Computed properties of Cu2P (Fm-3m)

The starting structure is a calculated one from the Alexandria database (agm002178365).

We optimised the atoms and lattice with plane-wave r2SCAN in our DFT code, keeping the symmetry. For comparison we relaxed it with the hybrid HSE06 (our DFT code).

Computing times, on virtual CPUs of a shared AMD EPYC server
Method | k-points | One run
r2SCAN (our DFT code) | 11×11×11 | 11 s on 1 CPU
r2SCAN+rVV10 (our DFT code) | 11×11×11 | 9.2 s on 1 CPU
HSE06 (our DFT code) | 9×9×9 | 35 s on 2 CPUs
RPA@r2SCAN (VASP) | n/a | not given
One run is the wall time to compute the 3-atom cell from scratch, at fixed geometry with those k-points, plus any analysis of its bands, orbitals and charges, which differs between methods. The RPA's time for a cell covers about twenty starts of its program, on the primitive cell and several k-meshes, which count as one run.

The formation energy's elemental references include orthorhombic P. The plasma energy is the unscreened one, from the bands' slopes on the Fermi surface, which was sampled on a fine grid of its own, and not on the k-mesh. It is not the plasmon's energy, which is shifted by transitions between bands. Among metals that have been measured, Drude fits to optical data mostly come within 10% of such values for simple and noble metals. They are up to about 40% lower for transition metals and their compounds, and lower still for strongly correlated ones. The resistivity is only the part that phonons cause in a perfect, ordered crystal, by the Boltzmann equation with harmonic phonons and no thermal expansion. ABINIT's is scaled to our DFT code's PBEsol plasma energy. In tests, half of 74 compounds measured 1.1 to 2 times r2SCAN's value, or 1.2 to 2.1 times PBEsol's, in part from their defects. A quarter measured more, carbides often several times as much, and a few about a third less than was computed. HSE06 tends to make a metal's bands too wide and its moments too large, so a GGA is often nearer to measurement.

The crystal is cubic (Fm-3m). Its primitive cell in extended XYZ format, in Å:
3
Lattice="0 2.7231 2.7231 2.7231 0 2.7231 2.7231 2.7231 0" pbc="T T T"
P 0 0 0
Cu 1.362 1.362 1.362
Cu 4.085 4.085 4.085

Method | Formation energy (eV/atom) | Volume per atom (Å³) | Resistivity from phonons at 300 K (mean over directions), in μΩ cm | Drude plasma energy (mean over directions), in eV
r2SCAN | −0.122 | 13.46 | 7.4 | 7.02
HSE06 | −0.093 | 13.79 | n/a | n/a

It has no band gap in r2SCAN, and the states at the Fermi level are mainly P p and Cu d. It has none in HSE06 either.

At 0 K, r2SCAN finds no imaginary vibration in a supercell of 192 atoms. The RPA's numerical error is about 5 meV per atom in a crystal with a clear gap and 15 in one without, or at times three times that, so it doesn't resolve smaller differences. In RPA@r2SCAN (VASP), at the r2SCAN geometry, this crystal's formation energy from the elements is −0.050 eV/atom.